Relaxed structures: GdF3

Films of GdF3 with (010) faces were cut to different thicknesses. Each has the bulk's composition, and bare surfaces. The in-plane lattice was held at the bulk's, and all atoms relaxed.

The (010) surface of GdF3 (Pnma), 3.5 Å film, spin-polarized, relaxed in PBEsol:
8
Lattice="4.3759 0 0 0 6.5124 0 0 0 15.5895" pbc="T T F"
F 3.625 1.053 6.451
F 2.939 4.31 6.451
F 1.621 0.029 7.795
Gd 2.687 2.55 7.795
F 0.567 3.285 7.795
Gd 3.877 5.806 7.795
F 3.625 1.053 9.139
F 2.939 4.31 9.139

The (010) surface of GdF3 (Pnma), 3.5 Å film, spin-polarized, relaxed in r2SCAN:
8
Lattice="4.3867 0 0 0 6.5615 0 0 0 15.5895" pbc="T T F"
F 3.666 1.058 6.455
F 2.915 4.339 6.455
F 1.645 0.056 7.795
Gd 2.677 2.549 7.795
F 0.548 3.336 7.795
Gd 3.903 5.83 7.795
F 3.666 1.058 9.135
F 2.915 4.339 9.135

The (010) surface of GdF3 (Pnma), 7.0 Å film, spin-polarized, relaxed in PBEsol:
16
Lattice="4.3759 0 0 0 6.5124 0 0 0 19.0669" pbc="T T F"
F 3.78 1.036 6.525
F 2.784 4.292 6.525
F 1.746 0.127 7.727
F 0.442 3.383 7.727
Gd 2.558 2.443 7.786
Gd 4.006 5.699 7.786
F 3.803 1.056 9.147
F 2.761 4.312 9.147
F 1.615 2.2 9.92
F 0.573 5.456 9.92
Gd 0.37 0.813 11.281
F 3.934 3.129 11.34
Gd 1.818 4.069 11.281
F 2.63 6.386 11.34
F 1.592 2.22 12.542
F 0.596 5.476 12.542

The (010) surface of GdF3 (Pnma), 7.0 Å film, spin-polarized, relaxed in r2SCAN:
16
Lattice="4.3867 0 0 0 6.5615 0 0 0 19.0669" pbc="T T F"
F 3.806 1.046 6.518
F 2.774 4.327 6.518
F 1.762 0.128 7.735
F 0.432 3.408 7.735
Gd 2.559 2.456 7.781
Gd 4.021 5.737 7.781
F 3.827 1.068 9.143
F 2.753 4.348 9.143
F 1.633 2.213 9.924
F 0.56 5.494 9.924
Gd 0.366 0.824 11.286
F 3.955 3.153 11.332
Gd 1.828 4.105 11.286
F 2.625 6.434 11.332
F 1.612 2.235 12.549
F 0.581 5.515 12.549
